Relaxed structures: Sn2GeSi

In Sn2GeSi, every Sn atom was replaced by C or Pb. Each began in the structure of Sn2GeSi, and the atoms and the lattice relaxed within its symmetry.

Sn2GeSi (R3m), relaxed in r2SCAN (VASP):
{"group": "R3m", "cell": {"a": 4.29, "c": 42.273}, "sites": [["Ge", "3a", 0, 0, 0.0688], ["Ge", "3a", 0, 0, 0.7528], ["Si", "3a", 0, 0, 0.5584], ["Si", "3a", 0, 0, 0.8098], ["Sn", "3a", 0, 0, 0.0062], ["Sn", "3a", 0, 0, 0.2452], ["Sn", "3a", 0, 0, 0.3121], ["Sn", "3a", 0, 0, 0.4967]]}

Sn2GeSi (R3m), relaxed in PBEsol (VASP):
{"group": "R3m", "cell": {"a": 4.271, "c": 42.244}, "sites": [["Ge", "3a", 0, 0, 0.2472], ["Ge", "3a", 0, 0, 0.931], ["Si", "3a", 0, 0, 0.1902], ["Si", "3a", 0, 0, 0.4417], ["Sn", "3a", 0, 0, 0.5034], ["Sn", "3a", 0, 0, 0.6882], ["Sn", "3a", 0, 0, 0.7549], ["Sn", "3a", 0, 0, 0.9934]]}

C2GeSi (R3m), unstable to distortion according to a learned potential, relaxed in r2SCAN (VASP):
{"group": "R3m", "cell": {"a": 2.901, "c": 40.38}, "sites": [["C", "3a", 0, 0, 0.2538], ["C", "3a", 0, 0, 0.2919], ["C", "3a", 0, 0, 0.5237], ["C", "3a", 0, 0, 0.9715], ["Ge", "3a", 0, 0, 0.0218], ["Ge", "3a", 0, 0, 0.7782], ["Si", "3a", 0, 0, 0.5695], ["Si", "3a", 0, 0, 0.8397]]}

C2GeSi (R3m), unstable to distortion according to a learned potential, relaxed in PBEsol (VASP):
{"group": "R3m", "cell": {"a": 2.888, "c": 38.552}, "sites": [["C", "3a", 0, 0, 0.0254], ["C", "3a", 0, 0, 0.4787], ["C", "3a", 0, 0, 0.7052], ["C", "3a", 0, 0, 0.7449], ["Ge", "3a", 0, 0, 0.2286], ["Ge", "3a", 0, 0, 0.9724], ["Si", "3a", 0, 0, 0.164], ["Si", "3a", 0, 0, 0.4308]]}

Pb2GeSi (R3m), unstable to distortion according to a learned potential, relaxed in r2SCAN (VASP):
{"group": "R3m", "cell": {"a": 4.383, "c": 44.449}, "sites": [["Ge", "3a", 0, 0, 0.0721], ["Ge", "3a", 0, 0, 0.7542], ["Pb", "3a", 0, 0, 0.0105], ["Pb", "3a", 0, 0, 0.2428], ["Pb", "3a", 0, 0, 0.3106], ["Pb", "3a", 0, 0, 0.4954], ["Si", "3a", 0, 0, 0.5561], ["Si", "3a", 0, 0, 0.8084]]}

Pb2GeSi (R3m), unstable to distortion according to a learned potential, relaxed in PBEsol (VASP):
{"group": "R3m", "cell": {"a": 4.362, "c": 44.327}, "sites": [["Ge", "3a", 0, 0, 0.2459], ["Ge", "3a", 0, 0, 0.9275], ["Pb", "3a", 0, 0, 0.5047], ["Pb", "3a", 0, 0, 0.6898], ["Pb", "3a", 0, 0, 0.7573], ["Pb", "3a", 0, 0, 0.9891], ["Si", "3a", 0, 0, 0.1916], ["Si", "3a", 0, 0, 0.444]]}

Pb2GeSi (R3m), held on the lattice of Sn2GeSi, relaxed in r2SCAN (VASP):
{"group": "R3m", "cell": {"a": 4.29, "c": 42.278}, "sites": [["Ge", "3a", 0, 0, 0.247], ["Ge", "3a", 0, 0, 0.9272], ["Pb", "3a", 0, 0, 0.505], ["Pb", "3a", 0, 0, 0.6893], ["Pb", "3a", 0, 0, 0.7572], ["Pb", "3a", 0, 0, 0.9898], ["Si", "3a", 0, 0, 0.1913], ["Si", "3a", 0, 0, 0.4433]]}

Pb2GeSi (R3m), held on the lattice of Sn2GeSi, relaxed in PBEsol (VASP):
{"group": "R3m", "cell": {"a": 4.271, "c": 42.244}, "sites": [["Ge", "3a", 0, 0, 0.2472], ["Ge", "3a", 0, 0, 0.9265], ["Pb", "3a", 0, 0, 0.5051], ["Pb", "3a", 0, 0, 0.6896], ["Pb", "3a", 0, 0, 0.7574], ["Pb", "3a", 0, 0, 0.9891], ["Si", "3a", 0, 0, 0.1915], ["Si", "3a", 0, 0, 0.4435]]}
